Relaxed structures: Hg2STe

Biaxial strain was applied to Hg2STe in the (0001) plane. Positive strain is tensile. Indices refer to the conventional cell of the ordered crystal (P3m1). The atoms and the rest of the lattice relaxed, so that the only stress is the imposed one.

Hg2STe (P3m1), relaxed in r2SCAN (VASP):
{"group": "P3m1", "cell": {"a": 4.429, "c": 14.475}, "sites": [["Hg", "1a", 0, 0, 0.7491], ["Hg", "1b", "1/3", "2/3", 0.524], ["Hg", "1b", "1/3", "2/3", 0.9772], ["Hg", "1c", "2/3", "1/3", 0.2519], ["S", "1a", 0, 0, 0.9275], ["S", "1b", "1/3", "2/3", 0.7004], ["Te", "1b", "1/3", "2/3", 0.1736], ["Te", "1c", "2/3", "1/3", 0.4462]]}

Hg2STe (P3m1), relaxed in AM05 (SIESTA):
{"group": "P3m1", "cell": {"a": 4.44, "c": 14.507}, "sites": [["Hg", "1a", 0, 0, 0.7493], ["Hg", "1b", "1/3", "2/3", 0.5257], ["Hg", "1b", "1/3", "2/3", 0.9751], ["Hg", "1c", "2/3", "1/3", 0.2514], ["S", "1a", 0, 0, 0.9276], ["S", "1b", "1/3", "2/3", 0.7016], ["Te", "1b", "1/3", "2/3", 0.1728], ["Te", "1c", "2/3", "1/3", 0.4466]]}

Hg2STe (P3m1), -2% biaxial strain in the (0001) plane, relaxed in r2SCAN (VASP):
{"group": "P3m1", "cell": {"a": 4.34, "c": 14.726}, "sites": [["Hg", "1a", 0, 0, 0.7509], ["Hg", "1b", "1/3", "2/3", 0.5262], ["Hg", "1b", "1/3", "2/3", 0.9793], ["Hg", "1c", "2/3", "1/3", 0.2543], ["S", "1a", 0, 0, 0.9257], ["S", "1b", "1/3", "2/3", 0.6983], ["Te", "1b", "1/3", "2/3", 0.1714], ["Te", "1c", "2/3", "1/3", 0.4439]]}

Hg2STe (P3m1), -2% biaxial strain in the (0001) plane, relaxed in PBEsol (GPAW):
{"group": "P3m1", "cell": {"a": 4.298, "c": 14.613}, "sites": [["Hg", "1a", 0, 0, 0.7506], ["Hg", "1b", "1/3", "2/3", 0.5264], ["Hg", "1b", "1/3", "2/3", 0.9791], ["Hg", "1c", "2/3", "1/3", 0.2544], ["S", "1a", 0, 0, 0.926], ["S", "1b", "1/3", "2/3", 0.6986], ["Te", "1b", "1/3", "2/3", 0.1713], ["Te", "1c", "2/3", "1/3", 0.4436]]}

Hg2STe (P3m1), -2% biaxial strain in the (0001) plane, relaxed in LDA (VASP):
{"group": "P3m1", "cell": {"a": 4.258, "c": 14.484}, "sites": [["Hg", "1a", 0, 0, 0.7505], ["Hg", "1b", "1/3", "2/3", 0.5275], ["Hg", "1b", "1/3", "2/3", 0.9777], ["Hg", "1c", "2/3", "1/3", 0.2544], ["S", "1a", 0, 0, 0.9263], ["S", "1b", "1/3", "2/3", 0.6993], ["Te", "1b", "1/3", "2/3", 0.1706], ["Te", "1c", "2/3", "1/3", 0.4438]]}

Hg2STe (P3m1), -2% biaxial strain in the (0001) plane, relaxed in AM05 (SIESTA):
{"group": "P3m1", "cell": {"a": 4.351, "c": 14.77}, "sites": [["Hg", "1a", 0, 0, 0.7509], ["Hg", "1b", "1/3", "2/3", 0.528], ["Hg", "1b", "1/3", "2/3", 0.977], ["Hg", "1c", "2/3", "1/3", 0.2538], ["S", "1a", 0, 0, 0.9257], ["S", "1b", "1/3", "2/3", 0.6996], ["Te", "1b", "1/3", "2/3", 0.1707], ["Te", "1c", "2/3", "1/3", 0.4444]]}

Hg2STe (P3m1), -1% biaxial strain in the (0001) plane, relaxed in r2SCAN (VASP):
{"group": "P3m1", "cell": {"a": 4.384, "c": 14.599}, "sites": [["Hg", "1a", 0, 0, 0.75], ["Hg", "1b", "1/3", "2/3", 0.5251], ["Hg", "1b", "1/3", "2/3", 0.9782], ["Hg", "1c", "2/3", "1/3", 0.2531], ["S", "1a", 0, 0, 0.9266], ["S", "1b", "1/3", "2/3", 0.6994], ["Te", "1b", "1/3", "2/3", 0.1725], ["Te", "1c", "2/3", "1/3", 0.445]]}

Hg2STe (P3m1), -1% biaxial strain in the (0001) plane, relaxed in PBEsol (GPAW):
{"group": "P3m1", "cell": {"a": 4.342, "c": 14.482}, "sites": [["Hg", "1a", 0, 0, 0.7495], ["Hg", "1b", "1/3", "2/3", 0.5254], ["Hg", "1b", "1/3", "2/3", 0.978], ["Hg", "1c", "2/3", "1/3", 0.2532], ["S", "1a", 0, 0, 0.9269], ["S", "1b", "1/3", "2/3", 0.6998], ["Te", "1b", "1/3", "2/3", 0.1724], ["Te", "1c", "2/3", "1/3", 0.4448]]}

Hg2STe (P3m1), -1% biaxial strain in the (0001) plane, relaxed in LDA (VASP):
{"group": "P3m1", "cell": {"a": 4.301, "c": 14.347}, "sites": [["Hg", "1a", 0, 0, 0.7494], ["Hg", "1b", "1/3", "2/3", 0.5266], ["Hg", "1b", "1/3", "2/3", 0.9762], ["Hg", "1c", "2/3", "1/3", 0.2532], ["S", "1a", 0, 0, 0.9274], ["S", "1b", "1/3", "2/3", 0.7006], ["Te", "1b", "1/3", "2/3", 0.1717], ["Te", "1c", "2/3", "1/3", 0.445]]}

Hg2STe (P3m1), -1% biaxial strain in the (0001) plane, relaxed in AM05 (SIESTA):
{"group": "P3m1", "cell": {"a": 4.395, "c": 14.635}, "sites": [["Hg", "1a", 0, 0, 0.7501], ["Hg", "1b", "1/3", "2/3", 0.5267], ["Hg", "1b", "1/3", "2/3", 0.9762], ["Hg", "1c", "2/3", "1/3", 0.2526], ["S", "1a", 0, 0, 0.9267], ["S", "1b", "1/3", "2/3", 0.7006], ["Te", "1b", "1/3", "2/3", 0.1718], ["Te", "1c", "2/3", "1/3", 0.4455]]}

Hg2STe (P3m1), +1% biaxial strain in the (0001) plane, relaxed in r2SCAN (VASP):
{"group": "P3m1", "cell": {"a": 4.473, "c": 14.354}, "sites": [["Hg", "1a", 0, 0, 0.7484], ["Hg", "1b", "1/3", "2/3", 0.523], ["Hg", "1b", "1/3", "2/3", 0.9762], ["Hg", "1c", "2/3", "1/3", 0.2507], ["S", "1a", 0, 0, 0.9284], ["S", "1b", "1/3", "2/3", 0.7014], ["Te", "1b", "1/3", "2/3", 0.1746], ["Te", "1c", "2/3", "1/3", 0.4472]]}

Hg2STe (P3m1), +1% biaxial strain in the (0001) plane, relaxed in PBEsol (GPAW):
{"group": "P3m1", "cell": {"a": 4.429, "c": 14.225}, "sites": [["Hg", "1a", 0, 0, 0.7481], ["Hg", "1b", "1/3", "2/3", 0.5228], ["Hg", "1b", "1/3", "2/3", 0.9763], ["Hg", "1c", "2/3", "1/3", 0.2507], ["S", "1a", 0, 0, 0.9288], ["S", "1b", "1/3", "2/3", 0.7016], ["Te", "1b", "1/3", "2/3", 0.1746], ["Te", "1c", "2/3", "1/3", 0.447]]}

Hg2STe (P3m1), +1% biaxial strain in the (0001) plane, relaxed in LDA (VASP):
{"group": "P3m1", "cell": {"a": 4.388, "c": 14.077}, "sites": [["Hg", "1a", 0, 0, 0.7475], ["Hg", "1b", "1/3", "2/3", 0.5243], ["Hg", "1b", "1/3", "2/3", 0.9739], ["Hg", "1c", "2/3", "1/3", 0.2506], ["S", "1a", 0, 0, 0.9295], ["S", "1b", "1/3", "2/3", 0.7029], ["Te", "1b", "1/3", "2/3", 0.1738], ["Te", "1c", "2/3", "1/3", 0.4474]]}

Hg2STe (P3m1), +1% biaxial strain in the (0001) plane, relaxed in AM05 (SIESTA):
{"group": "P3m1", "cell": {"a": 4.484, "c": 14.38}, "sites": [["Hg", "1a", 0, 0, 0.7487], ["Hg", "1b", "1/3", "2/3", 0.5247], ["Hg", "1b", "1/3", "2/3", 0.9741], ["Hg", "1c", "2/3", "1/3", 0.2502], ["S", "1a", 0, 0, 0.9285], ["S", "1b", "1/3", "2/3", 0.7026], ["Te", "1b", "1/3", "2/3", 0.1737], ["Te", "1c", "2/3", "1/3", 0.4476]]}

Hg2STe (P3m1), +2% biaxial strain in the (0001) plane, relaxed in r2SCAN (VASP):
{"group": "P3m1", "cell": {"a": 4.517, "c": 14.236}, "sites": [["Hg", "1a", 0, 0, 0.7479], ["Hg", "1b", "1/3", "2/3", 0.5219], ["Hg", "1b", "1/3", "2/3", 0.9753], ["Hg", "1c", "2/3", "1/3", 0.2496], ["S", "1a", 0, 0, 0.9292], ["S", "1b", "1/3", "2/3", 0.7023], ["Te", "1b", "1/3", "2/3", 0.1755], ["Te", "1c", "2/3", "1/3", 0.4483]]}

Hg2STe (P3m1), +2% biaxial strain in the (0001) plane, relaxed in PBEsol (GPAW):
{"group": "P3m1", "cell": {"a": 4.473, "c": 14.105}, "sites": [["Hg", "1a", 0, 0, 0.7475], ["Hg", "1b", "1/3", "2/3", 0.5217], ["Hg", "1b", "1/3", "2/3", 0.9753], ["Hg", "1c", "2/3", "1/3", 0.2495], ["S", "1a", 0, 0, 0.9296], ["S", "1b", "1/3", "2/3", 0.7026], ["Te", "1b", "1/3", "2/3", 0.1756], ["Te", "1c", "2/3", "1/3", 0.4481]]}

Hg2STe (P3m1), +2% biaxial strain in the (0001) plane, relaxed in LDA (VASP):
{"group": "P3m1", "cell": {"a": 4.431, "c": 13.951}, "sites": [["Hg", "1a", 0, 0, 0.7469], ["Hg", "1b", "1/3", "2/3", 0.5232], ["Hg", "1b", "1/3", "2/3", 0.9728], ["Hg", "1c", "2/3", "1/3", 0.2493], ["S", "1a", 0, 0, 0.9305], ["S", "1b", "1/3", "2/3", 0.704], ["Te", "1b", "1/3", "2/3", 0.1747], ["Te", "1c", "2/3", "1/3", 0.4485]]}

Hg2STe (P3m1), +2% biaxial strain in the (0001) plane, relaxed in AM05 (SIESTA):
{"group": "P3m1", "cell": {"a": 4.529, "c": 14.251}, "sites": [["Hg", "1a", 0, 0, 0.748], ["Hg", "1b", "1/3", "2/3", 0.5238], ["Hg", "1b", "1/3", "2/3", 0.9729], ["Hg", "1c", "2/3", "1/3", 0.2489], ["S", "1a", 0, 0, 0.9294], ["S", "1b", "1/3", "2/3", 0.7038], ["Te", "1b", "1/3", "2/3", 0.1747], ["Te", "1c", "2/3", "1/3", 0.4486]]}

Hg2STe (P3m1), +2% biaxial strain in the (0001) plane, other dimensions held, relaxed in r2SCAN (VASP):
{"group": "P3m1", "cell": {"a": 4.517, "c": 14.475}, "sites": [["Hg", "1a", 0, 0, 0.749], ["Hg", "1b", "1/3", "2/3", 0.5225], ["Hg", "1b", "1/3", "2/3", 0.9769], ["Hg", "1c", "2/3", "1/3", 0.2506], ["S", "1a", 0, 0, 0.9282], ["S", "1b", "1/3", "2/3", 0.7005], ["Te", "1b", "1/3", "2/3", 0.1751], ["Te", "1c", "2/3", "1/3", 0.4472]]}

Hg2STe (P3m1), +2% biaxial strain in the (0001) plane, other dimensions held, relaxed in PBEsol (GPAW):
{"group": "P3m1", "cell": {"a": 4.473, "c": 14.35}, "sites": [["Hg", "1a", 0, 0, 0.7487], ["Hg", "1b", "1/3", "2/3", 0.5221], ["Hg", "1b", "1/3", "2/3", 0.9771], ["Hg", "1c", "2/3", "1/3", 0.2506], ["S", "1a", 0, 0, 0.9286], ["S", "1b", "1/3", "2/3", 0.7006], ["Te", "1b", "1/3", "2/3", 0.1753], ["Te", "1c", "2/3", "1/3", 0.447]]}

Hg2STe (P3m1), +2% biaxial strain in the (0001) plane, other dimensions held, relaxed in LDA (VASP):
{"group": "P3m1", "cell": {"a": 4.431, "c": 14.21}, "sites": [["Hg", "1a", 0, 0, 0.7481], ["Hg", "1b", "1/3", "2/3", 0.5235], ["Hg", "1b", "1/3", "2/3", 0.9751], ["Hg", "1c", "2/3", "1/3", 0.2505], ["S", "1a", 0, 0, 0.9291], ["S", "1b", "1/3", "2/3", 0.7017], ["Te", "1b", "1/3", "2/3", 0.1746], ["Te", "1c", "2/3", "1/3", 0.4474]]}

Hg2STe (P3m1), +2% biaxial strain in the (0001) plane, other dimensions held, relaxed in AM05 (SIESTA):
{"group": "P3m1", "cell": {"a": 4.529, "c": 14.506}, "sites": [["Hg", "1a", 0, 0, 0.749], ["Hg", "1b", "1/3", "2/3", 0.5239], ["Hg", "1b", "1/3", "2/3", 0.9751], ["Hg", "1c", "2/3", "1/3", 0.25], ["S", "1a", 0, 0, 0.9283], ["S", "1b", "1/3", "2/3", 0.7016], ["Te", "1b", "1/3", "2/3", 0.1745], ["Te", "1c", "2/3", "1/3", 0.4476]]}
